Relaxed structures: Pb4Sn4Se3Te5

In Pb4Sn4Se3Te5, one Pb atom in 8 (site 1 of 3) was replaced by Ge or Bi. All runs used one cell of 32 atoms, in which the atoms and the lattice relaxed.

Pb4Sn4Se3Te5 (Cm), relaxed in r2SCAN:
{"group": "Cm", "cell": {"a": 15.481, "b": 8.936, "c": 7.813, "beta": 109.78}, "sites": [["Pb", "2a", 0.4932, 0.5, 0.0102], ["Pb", "2a", 0.4982, 0, 0.9975], ["Pb", "4b", 0.252, 0.2586, 0.0086], ["Se", "2a", 0.3788, 0.5, 0.2535], ["Se", "4b", 0.3744, 0.2506, 0.7272], ["Sn", "2a", 0.2578, 0, 0.5219], ["Sn", "2a", 0.2578, 0.5, 0.5115], ["Sn", "4b", 0.4898, 0.2586, 0.5078], ["Te", "2a", 0.1227, 0.5, 0.7235], ["Te", "2a", 0.1277, 0, 0.7479], ["Te", "2a", 0.3774, 0, 0.2501], ["Te", "4b", 0.127, 0.2498, 0.2483]]}

Pb4Sn4Se3Te5 (Cm), relaxed in PBEsol:
{"group": "Cm", "cell": {"a": 15.252, "b": 8.812, "c": 7.657, "beta": 109.61}, "sites": [["Pb", "2a", 0.0038, 0.5, 0.0122], ["Pb", "2a", 0.0078, 0, 0.0003], ["Pb", "4b", 0.2454, 0.2404, 0.9987], ["Se", "2a", 0.1232, 0, 0.7405], ["Se", "4b", 0.1266, 0.2495, 0.2616], ["Sn", "2a", 0.24, 0, 0.4947], ["Sn", "2a", 0.2434, 0.5, 0.484], ["Sn", "4b", 0.0068, 0.2411, 0.4987], ["Te", "2a", 0.124, 0.5, 0.7445], ["Te", "2a", 0.3738, 0.5, 0.2451], ["Te", "2a", 0.3789, 0, 0.2735], ["Te", "4b", 0.3738, 0.2503, 0.7436]]}

Ge substituting for Pb (site 1 of 3) in Pb4Sn4Se3Te5 (Cm), 1 in 8, relaxed in r2SCAN:
32
Lattice="0 -8.861 0 -5.304 4.4305 -7.3178 10.437 4.4305 -7.198" pbc="T T T"
Te 6.306 2.111 -12.776
Te 6.306 6.75 -12.776
Sn 3.867 -2.136 -10.919
Sn 0.196 0 -10.881
Sn 3.867 2.136 -10.919
Sn 0.058 4.431 -10.714
Te 5.089 4.431 -9.257
Se 1.116 -2.214 -9.19
Se 8.977 -2.228 -9.164
Se 1.116 2.214 -9.19
Se 8.977 2.228 -9.164
Te 5.1 0 -9.045
Pb -1.19 -2.12 -7.28
Pb -1.19 2.12 -7.28
Pb 2.617 4.431 -7.291
Ge -5.071 -4.431 -7.174
Pb 6.67 -2.333 -7.233
Pb 2.556 0 -7.21
Pb 6.67 2.333 -7.233
Te -0.121 -4.431 -5.426
Te 3.801 -2.214 -5.398
Se -0.145 0 -5.412
Te 7.696 0 -5.357
Te 3.801 2.214 -5.398
Se 7.721 -4.431 -5.335
Sn 1.299 -2.176 -3.608
Sn -2.35 0 -3.555
Sn 1.299 2.176 -3.608
Sn -2.505 -4.431 -3.469
Te 2.493 -4.431 -1.94
Te 2.412 0 -1.666
Pb -0.008 -4.431 -0.063

Ge substituting for Pb (site 1 of 3) in Pb4Sn4Se3Te5 (Cm), 1 in 8, relaxed in PBEsol:
32
Lattice="0 -8.77 0 -5.0841 4.385 -7.1987 10.1416 4.385 -7.1804" pbc="T T T"
Ge 5.117 0 -14.192
Se 2.607 0 -12.602
Te 6.239 2.087 -12.629
Te 6.239 6.683 -12.629
Sn 3.716 -2.104 -10.792
Sn 0.185 0 -10.768
Sn 3.716 2.104 -10.792
Sn 7.724 0 -10.585
Sn 0.018 4.385 -10.612
Te 5.037 4.385 -9.196
Se 1.212 -2.188 -9.091
Se 1.212 2.188 -9.091
Te 5.047 0 -8.962
Te -2.714 4.385 -8.868
Pb 2.53 4.385 -7.253
Pb 6.454 -2.302 -7.185
Pb -1.183 -2.108 -7.193
Pb 2.44 0 -7.175
Pb -1.183 2.108 -7.193
Pb 6.454 2.302 -7.185
Te -0.037 -4.385 -5.368
Te 3.782 -2.189 -5.362
Te 3.782 2.189 -5.362
Se -0.048 0 -5.348
Te 7.533 0 -5.341
Sn 1.184 -2.113 -3.579
Sn 1.184 2.113 -3.579
Sn -2.332 0 -3.496
Te 2.516 -4.385 -1.988
Se -1.292 -6.627 -1.902
Se -1.292 -2.143 -1.902
Pb -0.014 -4.385 -0.046

Bi substituting for Pb (site 1 of 3) in Pb4Sn4Se3Te5 (Cm), 1 in 8, relaxed in r2SCAN:
32
Lattice="0 -8.923 0 -5.154 4.4615 -7.3585 10.283 4.4615 -7.3415" pbc="T T T"
Se 2.605 0 -12.896
Te 6.396 2.197 -12.872
Te 6.396 6.726 -12.872
Sn 3.739 -2.168 -10.968
Sn 3.739 2.168 -10.968
Sn 0.135 0 -10.932
Sn 7.817 0 -10.824
Sn 0.113 4.461 -10.848
Se 1.257 -2.226 -9.352
Se 1.257 2.226 -9.352
Te 5.114 4.461 -9.388
Te 5.121 0 -9.195
Pb 2.587 -4.461 -7.343
Bi 10.199 -4.461 -7.283
Pb 6.499 -2.319 -7.309
Pb -1.221 -2.148 -7.306
Pb 2.497 0 -7.27
Pb -1.221 2.148 -7.306
Pb 6.499 2.319 -7.309
Te -0.027 -4.461 -5.502
Te 3.843 -2.228 -5.512
Se -0.024 0 -5.487
Te 7.675 0 -5.486
Te 3.843 2.228 -5.512
Sn 1.17 -2.165 -3.644
Sn -2.421 0 -3.638
Sn 1.17 2.165 -3.644
Se -1.298 -6.746 -1.982
Te 2.572 -4.461 -2.038
Se -1.298 -2.177 -1.982
Te 2.493 0 -1.8
Pb -0.005 -4.461 -0.023

Bi substituting for Pb (site 1 of 3) in Pb4Sn4Se3Te5 (Cm), 1 in 8, relaxed in PBEsol:
32
Lattice="0 -8.8536 0 -5.0466 4.4268 -7.1785 10.1615 4.4268 -7.2268" pbc="T T T"
Se 2.617 0 -12.555
Te 6.355 2.179 -12.573
Te 6.355 6.675 -12.573
Te 2.549 4.427 -12.537
Sn 3.729 -2.134 -10.791
Sn 0.164 0 -10.764
Sn 3.729 2.134 -10.791
Sn 7.707 0 -10.684
Sn 0.096 4.427 -10.687
Te 5.093 4.427 -9.181
Se 1.287 -2.209 -9.074
Se 1.287 2.209 -9.074
Te 5.102 0 -8.969
Te -2.561 4.427 -8.91
Pb 2.531 4.427 -7.299
Bi 10.059 -4.427 -7.219
Pb 6.438 -2.3 -7.221
Pb -1.148 -2.125 -7.193
Pb 2.442 0 -7.216
Pb -1.148 2.125 -7.193
Pb 6.438 2.3 -7.221
Te 3.816 -2.209 -5.353
Te 3.816 2.209 -5.353
Te 0.006 -4.427 -5.349
Se 0.013 0 -5.328
Sn 1.189 -2.138 -3.617
Sn -2.364 0 -3.553
Sn 1.189 2.138 -3.617
Te 2.541 -4.427 -1.976
Se -1.252 -6.7 -1.85
Se -1.252 -2.154 -1.85
Pb -0.031 -4.427 -0.09
